Relaxed structures: Mo3WS8

A uniaxial stress strained Mo3WS8 along [100]. Positive strain is tensile. Indices refer to the conventional cell of the ordered crystal (Imm2). On the hexagonal axes of the simpler crystal in which Mo and W aren't told apart, [100] is of the type <11-20>. The atoms and the rest of the lattice relaxed, so that the only stress is the imposed one.

Mo3WS8 (Imm2), +0.5% uniaxial strain along [100], relaxed in PBE+D3(BJ) (VASP):
{"group": "Imm2", "cell": {"a": 3.166, "b": 24.149, "c": 5.45}, "sites": [["Mo", "2a", 0, 0, 0.3326], ["Mo", "4d", 0, 0.25, 0.6666], ["S", "4d", 0, 0.0649, 0.6671], ["S", "4d", 0, 0.1853, 0.3328], ["S", "4d", 0, 0.3147, 0.3329], ["S", "4d", 0, 0.4351, 0.6671], ["W", "2b", 0, 0.5, 0.3344]]}

Mo3WS8 (Imm2), +0.5% uniaxial strain along [100], relaxed in LDA (SIESTA):
{"group": "Imm2", "cell": {"a": 3.146, "b": 23.874, "c": 5.414}, "sites": [["Mo", "2a", 0, 0, 0.6675], ["Mo", "4d", 0, 0.25, 0.3335], ["S", "4d", 0, 0.0655, 0.3326], ["S", "4d", 0, 0.1846, 0.6672], ["S", "4d", 0, 0.3154, 0.6671], ["S", "4d", 0, 0.4345, 0.3331], ["W", "2b", 0, 0.5, 0.6656]]}

Mo3WS8 (Imm2), +1% uniaxial strain along [100], relaxed in PBE+D3(BJ) (VASP):
{"group": "Imm2", "cell": {"a": 3.181, "b": 24.134, "c": 5.444}, "sites": [["Mo", "2a", 0, 0, 0.6673], ["Mo", "4d", 0, 0.25, 0.3335], ["S", "4d", 0, 0.0649, 0.3324], ["S", "4d", 0, 0.1853, 0.6677], ["S", "4d", 0, 0.3147, 0.6676], ["S", "4d", 0, 0.4351, 0.3324], ["W", "2b", 0, 0.5, 0.6655]]}

Mo3WS8 (Imm2), +1% uniaxial strain along [100], relaxed in LDA (SIESTA):
{"group": "Imm2", "cell": {"a": 3.161, "b": 23.857, "c": 5.408}, "sites": [["Mo", "2a", 0, 0, 0.6674], ["Mo", "4d", 0, 0.25, 0.3335], ["S", "4d", 0, 0.0654, 0.3322], ["S", "4d", 0, 0.1847, 0.6676], ["S", "4d", 0, 0.3153, 0.6676], ["S", "4d", 0, 0.4345, 0.3326], ["W", "2b", 0, 0.5, 0.6655]]}

Mo3WS8 (Imm2), +1.5% uniaxial strain along [100], relaxed in PBE+D3(BJ) (VASP):
{"group": "Imm2", "cell": {"a": 3.197, "b": 24.118, "c": 5.437}, "sites": [["Mo", "2a", 0, 0, 0.6672], ["Mo", "4d", 0, 0.25, 0.3337], ["S", "4d", 0, 0.0648, 0.3319], ["S", "4d", 0, 0.1854, 0.6682], ["S", "4d", 0, 0.3146, 0.6681], ["S", "4d", 0, 0.4352, 0.3319], ["W", "2b", 0, 0.5, 0.6654]]}

Mo3WS8 (Imm2), +1.5% uniaxial strain along [100], relaxed in LDA (SIESTA):
{"group": "Imm2", "cell": {"a": 3.177, "b": 23.839, "c": 5.402}, "sites": [["Mo", "2a", 0, 0, 0.6673], ["Mo", "4d", 0, 0.25, 0.3336], ["S", "4d", 0, 0.0654, 0.3316], ["S", "4d", 0, 0.1847, 0.6682], ["S", "4d", 0, 0.3153, 0.6681], ["S", "4d", 0, 0.4345, 0.3321], ["W", "2b", 0, 0.5, 0.6654]]}

Mo3WS8 (Imm2), +1.5% uniaxial strain along [100], other dimensions held, relaxed in PBE+D3(BJ) (VASP):
{"group": "Imm2", "cell": {"a": 3.197, "b": 24.165, "c": 5.456}, "sites": [["Mo", "2a", 0, 0, 0.6673], ["Mo", "4d", 0, 0.25, 0.3336], ["S", "4d", 0, 0.0646, 0.3322], ["S", "4d", 0, 0.1856, 0.6678], ["S", "4d", 0, 0.3144, 0.6677], ["S", "4d", 0, 0.4353, 0.3323], ["W", "2b", 0, 0.5, 0.6655]]}

Mo3WS8 (Imm2), +1.5% uniaxial strain along [100], other dimensions held, relaxed in LDA (SIESTA):
{"group": "Imm2", "cell": {"a": 3.177, "b": 23.898, "c": 5.421}, "sites": [["Mo", "2a", 0, 0, 0.3327], ["Mo", "4d", 0, 0.25, 0.6664], ["S", "4d", 0, 0.0652, 0.6681], ["S", "4d", 0, 0.1849, 0.3321], ["S", "4d", 0, 0.3151, 0.3322], ["S", "4d", 0, 0.4348, 0.6675], ["W", "2b", 0, 0.5, 0.3346]]}
